Relaxed structures: Fe2S3

In Fe2S3, every S atom was replaced by Se or Te. Each began in the structure of Fe2S3, and the atoms and the lattice relaxed within its symmetry.

Fe2S3 (R-3), spin-polarized, relaxed in PBEsol (VASP):
{"group": "R-3", "cell": {"a": 5.674, "c": 14.751}, "sites": [["Fe", "3a", 0, 0, 0], ["Fe", "3b", 0, 0, 0.5], ["Fe", "6c", 0, 0, 0.18], ["S", "18f", 0.0032, 0.6622, 0.7519]]}

Fe2S3 (R-3), spin-polarized, relaxed in BEEF-vdW (VASP):
{"group": "R-3", "cell": {"a": 5.772, "c": 15.377}, "sites": [["Fe", "3a", 0, 0, 0], ["Fe", "3b", 0, 0, 0.5], ["Fe", "6c", 0, 0, 0.1801], ["S", "18f", 0.0062, 0.3266, 0.0865]]}

Fe2Te3 (R-3), spin-polarized, relaxed in BEEF-vdW (VASP):
{"group": "R-3", "cell": {"a": 6.779, "c": 16.39}, "sites": [["Fe", "3a", 0, 0, 0], ["Fe", "3b", 0, 0, 0.5], ["Fe", "6c", 0, 0, 0.1584], ["Te", "18f", 0.0001, 0.6539, 0.0864]]}

Fe2Se3 (R-3), held on the lattice of Fe2S3, relaxed in PBEsol (VASP):
{"group": "R-3", "cell": {"a": 5.674, "c": 14.751}, "sites": [["Fe", "3a", 0, 0, 0], ["Fe", "3b", 0, 0, 0.5], ["Fe", "6c", 0, 0, 0.1701], ["Se", "18f", 0.0011, 0.349, 0.079]]}

Fe2Se3 (R-3), held on the lattice of Fe2S3, relaxed in LDA (GPAW):
{"group": "R-3", "cell": {"a": 5.675, "c": 14.128}, "sites": [["Fe", "3a", 0, 0, 0], ["Fe", "3b", 0, 0, 0.5], ["Fe", "6c", 0, 0, 0.1715], ["Se", "18f", 0.0016, 0.6518, 0.0786]]}
